Triclinic SrCu2SiS3Se from first principles

This crystal was built from SrAg2SiS3Se (P1) by replacing Ag by Cu.

How was it computed?
Our DFT code relaxed the cell in PBEsol, with our DFT code's soft PAW datasets, plane waves to 420 eV, Gaussian smearing of 0.02 eV. A copy was also relaxed with the hybrid HSE06 (our DFT code) and the hybrid r2SCAN0+SOC (our DFT code).

Computing times, on virtual CPUs of a shared AMD EPYC server
Method | k-points | One run
PBEsol (our DFT code) | 5×5×5 | 68 s on 1 CPU
r2SCAN (our DFT code) | 5×5×5 | 51 s on 1 CPU
TASK (GPAW) | 5×5×5 | not given
HSE06 (our DFT code) | 3×3×3 | 87 s on 1 CPU
r2SCAN0+SOC (our DFT code) | 3×3×3 | 3 min on 8 CPUs
One run is the wall time to compute the 8-atom cell from scratch, at fixed geometry with those k-points, plus any analysis of its bands, orbitals and charges, which differs between methods. Semilocal runs correct the energies, forces and stresses of HSE06 (our DFT code) and r2SCAN0+SOC (our DFT code) for a coarse k-mesh, and a single run's time leaves them out.

An atom moved by 0.9 Å as the cell relaxed, so its bonds may not be those that it was built with. The formation energy's elemental references include the S8 molecule. r2SCAN0 is a global hybrid on r2SCAN. The HSE06 k-mesh is coarse, which can put its gap about 0.05 eV off.

Where are the atoms?
The crystal is triclinic (P1). Its primitive cell in extended XYZ format, in Å:
8
Lattice="5.8401 -0.277 -0.1799 -2.5588 5.3741 0.1359 -1.3297 -2.7074 5.3466" pbc="T T T"
Si 2.635 2.051 0.95
S 0.489 1.919 0.943
S 3.32 0.01 0.935
S 2.027 0.48 4.612
Se -2.466 3.425 2.99
Sr -0.852 0.919 3.691
Cu 5.472 -0.352 0.321
Cu -0.781 3.796 1.332

Si has 3 S at 2.15 to 2.16 and 1 Se at 2.28 Å.

What is known of its stability?
At 0 K, PBEsol finds no imaginary vibration at the zone centre.

What does the calculation predict?
Property | PBEsol | HSE06 | r2SCAN0+SOC
Band gap (eV) | 1.55 | 2.62 | n/a
Formation energy (eV/atom) | −0.881 | −1.007 | n/a
Volume per atom (Å³) | 20.46 | 21.64 | 21.32
Mean static permittivity | 12.6 | n/a | n/a
Bulk modulus (GPa) | 44 | 40 | n/a
Harmonic-mean electron mass (m_e) | 0.433 | 0.439 | n/a

In PBEsol the gap is direct; the valence edge is mainly Cu d and S p.